Relaxed structures: Nb3W4Mo

A uniaxial stress strained Nb3W4Mo along [110]. Positive strain is tensile. The atoms and the rest of the lattice relaxed, so that the only stress is the imposed one.

Nb3W4Mo (P4/mmm), relaxed in PBEsol (VASP):
{"group": "P4/mmm", "cell": {"a": 3.188, "c": 12.787}, "sites": [["Mo", "1b", 0, 0, 0.5], ["Nb", "1a", 0, 0, 0], ["Nb", "2g", 0, 0, 0.2517], ["W", "2h", 0.5, 0.5, 0.1266], ["W", "2h", 0.5, 0.5, 0.379]]}

Nb3W4Mo (P4/mmm), relaxed in SCAN+rVV10 (VASP):
{"group": "P4/mmm", "cell": {"a": 3.189, "c": 12.807}, "sites": [["Mo", "1b", 0, 0, 0.5], ["Nb", "1a", 0, 0, 0], ["Nb", "2g", 0, 0, 0.2518], ["W", "2h", 0.5, 0.5, 0.1264], ["W", "2h", 0.5, 0.5, 0.3796]]}

Nb3W4Mo (P4/mmm), relaxed in TPSS (VASP):
{"group": "P4/mmm", "cell": {"a": 3.205, "c": 12.863}, "sites": [["Mo", "1b", 0, 0, 0.5], ["Nb", "1a", 0, 0, 0], ["Nb", "2g", 0, 0, 0.252], ["W", "2h", 0.5, 0.5, 0.1268], ["W", "2h", 0.5, 0.5, 0.3796]]}

Nb3W4Mo (P4/mmm), -1% uniaxial strain along [110], relaxed in r2SCAN (VASP):
{"group": "Cmmm", "cell": {"a": 4.494, "b": 4.562, "c": 12.906}, "sites": [["Mo", "2d", 0, 0, 0.5], ["Nb", "2a", 0, 0, 0], ["Nb", "4k", 0, 0, 0.2517], ["W", "4l", 0, 0.5, 0.1267], ["W", "4l", 0, 0.5, 0.3794]]}

Nb3W4Mo (P4/mmm), -1% uniaxial strain along [110], relaxed in PBEsol (VASP):
{"group": "Cmmm", "cell": {"a": 4.463, "b": 4.53, "c": 12.815}, "sites": [["Mo", "2d", 0, 0, 0.5], ["Nb", "2a", 0, 0, 0], ["Nb", "4k", 0, 0, 0.2517], ["W", "4l", 0, 0.5, 0.1266], ["W", "4l", 0, 0.5, 0.3791]]}

Nb3W4Mo (P4/mmm), -2% uniaxial strain along [110], relaxed in r2SCAN (VASP):
{"group": "Cmmm", "cell": {"a": 4.449, "b": 4.586, "c": 12.934}, "sites": [["Mo", "2d", 0, 0, 0.5], ["Nb", "2a", 0, 0, 0], ["Nb", "4k", 0, 0, 0.2517], ["W", "4l", 0, 0.5, 0.1267], ["W", "4l", 0, 0.5, 0.3794]]}

Nb3W4Mo (P4/mmm), -2% uniaxial strain along [110], relaxed in PBEsol (VASP):
{"group": "Cmmm", "cell": {"a": 4.418, "b": 4.551, "c": 12.848}, "sites": [["Mo", "2d", 0, 0, 0.5], ["Nb", "2a", 0, 0, 0], ["Nb", "4k", 0, 0, 0.2517], ["W", "4l", 0, 0.5, 0.1267], ["W", "4l", 0, 0.5, 0.3791]]}

Nb3W4Mo (P4/mmm), -3% uniaxial strain along [110], relaxed in r2SCAN (VASP):
{"group": "Cmmm", "cell": {"a": 4.403, "b": 4.61, "c": 12.964}, "sites": [["Mo", "2d", 0, 0, 0.5], ["Nb", "2a", 0, 0, 0], ["Nb", "4k", 0, 0, 0.2518], ["W", "4l", 0, 0.5, 0.1267], ["W", "4l", 0, 0.5, 0.3794]]}

Nb3W4Mo (P4/mmm), -3% uniaxial strain along [110], relaxed in PBEsol (VASP):
{"group": "Cmmm", "cell": {"a": 4.373, "b": 4.572, "c": 12.884}, "sites": [["Mo", "2d", 0, 0, 0.5], ["Nb", "2a", 0, 0, 0], ["Nb", "4k", 0, 0, 0.2518], ["W", "4l", 0, 0.5, 0.1267], ["W", "4l", 0, 0.5, 0.3792]]}

Nb3W4Mo (P4/mmm), -3% uniaxial strain along [110], relaxed in SCAN+rVV10 (VASP):
{"group": "Cmmm", "cell": {"a": 4.375, "b": 4.571, "c": 12.91}, "sites": [["Mo", "2d", 0, 0, 0.5], ["Nb", "2a", 0, 0, 0], ["Nb", "4k", 0, 0, 0.2519], ["W", "4l", 0, 0.5, 0.1265], ["W", "4l", 0, 0.5, 0.3799]]}

Nb3W4Mo (P4/mmm), -3% uniaxial strain along [110], relaxed in TPSS (VASP):
{"group": "Cmmm", "cell": {"a": 4.397, "b": 4.594, "c": 12.964}, "sites": [["Mo", "2d", 0, 0, 0.5], ["Nb", "2a", 0, 0, 0], ["Nb", "4k", 0, 0, 0.2521], ["W", "4l", 0, 0.5, 0.1268], ["W", "4l", 0, 0.5, 0.3798]]}

Nb3W4Mo (P4/mmm), -3% uniaxial strain along [110], other dimensions held, relaxed in r2SCAN (VASP):
{"group": "Cmmm", "cell": {"a": 4.403, "b": 4.54, "c": 12.88}, "sites": [["Mo", "2d", 0, 0, 0.5], ["Nb", "2a", 0, 0, 0], ["Nb", "4k", 0, 0, 0.2517], ["W", "4l", 0, 0.5, 0.1266], ["W", "4l", 0, 0.5, 0.3792]]}

Nb3W4Mo (P4/mmm), -3% uniaxial strain along [110], other dimensions held, relaxed in PBEsol (VASP):
{"group": "Cmmm", "cell": {"a": 4.373, "b": 4.508, "c": 12.787}, "sites": [["Mo", "2d", 0, 0, 0.5], ["Nb", "2a", 0, 0, 0], ["Nb", "4k", 0, 0, 0.2517], ["W", "4l", 0, 0.5, 0.1266], ["W", "4l", 0, 0.5, 0.379]]}
